Relaxed structures: WSnO4

Biaxial strain was applied to WSnO4 in the (100) plane. Positive strain is tensile. The atoms and the rest of the lattice relaxed, so that the only stress is the imposed one.

WSnO4 (Pnna), relaxed in r2SCAN+SOC:
{"group": "Pnna", "cell": {"a": 5.625, "b": 11.713, "c": 5.013}, "sites": [["O", "8e", 0.0965, 0.1049, 0.8989], ["O", "8e", 0.1313, 0.7036, 0.9991], ["Sn", "4c", 0.25, 0, 0.2133], ["W", "4d", 0.1611, 0.25, 0.75]]}

WSnO4 (Pnna), +0.75% biaxial strain in the (100) plane, relaxed in PBEsol:
{"group": "Pnna", "cell": {"a": 5.57, "b": 11.792, "c": 5.025}, "sites": [["O", "8e", 0.0951, 0.1048, 0.898], ["O", "8e", 0.1345, 0.7038, 0.0007], ["Sn", "4c", 0.25, 0, 0.2157], ["W", "4d", 0.1535, 0.25, 0.75]]}

WSnO4 (Pnna), +0.75% biaxial strain in the (100) plane, relaxed in r2SCAN:
{"group": "Pnna", "cell": {"a": 5.605, "b": 11.801, "c": 5.054}, "sites": [["O", "8e", 0.0976, 0.1053, 0.8972], ["O", "8e", 0.131, 0.7045, 0.9986], ["Sn", "4c", 0.25, 0, 0.2099], ["W", "4d", 0.1614, 0.25, 0.75]]}

WSnO4 (Pnna), +0.75% biaxial strain in the (100) plane, relaxed in r2SCAN+SOC:
{"group": "Pnna", "cell": {"a": 5.601, "b": 11.799, "c": 5.053}, "sites": [["O", "8e", 0.0977, 0.1053, 0.897], ["O", "8e", 0.131, 0.7046, 0.9986], ["Sn", "4c", 0.25, 0, 0.2099], ["W", "4d", 0.1613, 0.25, 0.75]]}

WSnO4 (Pnna), +1.5% biaxial strain in the (100) plane, relaxed in PBEsol:
{"group": "Pnna", "cell": {"a": 5.547, "b": 11.88, "c": 5.062}, "sites": [["O", "8e", 0.0963, 0.1052, 0.8961], ["O", "8e", 0.1344, 0.7049, 0.0003], ["Sn", "4c", 0.25, 0, 0.2121], ["W", "4d", 0.1533, 0.25, 0.75]]}

WSnO4 (Pnna), +1.5% biaxial strain in the (100) plane, relaxed in r2SCAN:
{"group": "Pnna", "cell": {"a": 5.582, "b": 11.889, "c": 5.091}, "sites": [["O", "8e", 0.0988, 0.1057, 0.8954], ["O", "8e", 0.1308, 0.7054, 0.998], ["Sn", "4c", 0.25, 0, 0.2066], ["W", "4d", 0.1614, 0.25, 0.75]]}

WSnO4 (Pnna), +1.5% biaxial strain in the (100) plane, relaxed in r2SCAN+SOC:
{"group": "Pnna", "cell": {"a": 5.578, "b": 11.887, "c": 5.091}, "sites": [["O", "8e", 0.0989, 0.1057, 0.8953], ["O", "8e", 0.1308, 0.7055, 0.9981], ["Sn", "4c", 0.25, 0, 0.2065], ["W", "4d", 0.1613, 0.25, 0.75]]}

WSnO4 (Pnna), +2.25% biaxial strain in the (100) plane, relaxed in PBEsol:
{"group": "Pnna", "cell": {"a": 5.526, "b": 11.968, "c": 5.1}, "sites": [["O", "8e", 0.0976, 0.1055, 0.8941], ["O", "8e", 0.1342, 0.7059, 0.9999], ["Sn", "4c", 0.25, 0, 0.2085], ["W", "4d", 0.1533, 0.25, 0.75]]}

WSnO4 (Pnna), +2.25% biaxial strain in the (100) plane, relaxed in r2SCAN:
{"group": "Pnna", "cell": {"a": 5.561, "b": 11.977, "c": 5.129}, "sites": [["O", "8e", 0.1, 0.1061, 0.8936], ["O", "8e", 0.1304, 0.7064, 0.9975], ["Sn", "4c", 0.25, 0, 0.2032], ["W", "4d", 0.1616, 0.25, 0.75]]}

WSnO4 (Pnna), +2.25% biaxial strain in the (100) plane, relaxed in r2SCAN+SOC:
{"group": "Pnna", "cell": {"a": 5.557, "b": 11.974, "c": 5.128}, "sites": [["O", "8e", 0.1002, 0.1061, 0.8934], ["O", "8e", 0.1304, 0.7065, 0.9975], ["Sn", "4c", 0.25, 0, 0.2031], ["W", "4d", 0.1615, 0.25, 0.75]]}

WSnO4 (Pnna), +2.25% biaxial strain in the (100) plane, other dimensions held, relaxed in PBEsol:
{"group": "Pnna", "cell": {"a": 5.594, "b": 11.968, "c": 5.1}, "sites": [["O", "8e", 0.0961, 0.1057, 0.8931], ["O", "8e", 0.1357, 0.7066, 0.9993], ["Sn", "4c", 0.25, 0, 0.2056], ["W", "4d", 0.1547, 0.25, 0.75]]}

WSnO4 (Pnna), +2.25% biaxial strain in the (100) plane, other dimensions held, relaxed in r2SCAN:
{"group": "Pnna", "cell": {"a": 5.628, "b": 11.977, "c": 5.129}, "sites": [["O", "8e", 0.0987, 0.1062, 0.8928], ["O", "8e", 0.1322, 0.7069, 0.997], ["Sn", "4c", 0.25, 0, 0.2004], ["W", "4d", 0.1624, 0.25, 0.75]]}

WSnO4 (Pnna), +2.25% biaxial strain in the (100) plane, other dimensions held, relaxed in r2SCAN+SOC:
{"group": "Pnna", "cell": {"a": 5.625, "b": 11.974, "c": 5.128}, "sites": [["O", "8e", 0.0989, 0.1062, 0.8927], ["O", "8e", 0.1322, 0.707, 0.997], ["Sn", "4c", 0.25, 0, 0.2003], ["W", "4d", 0.1624, 0.25, 0.75]]}
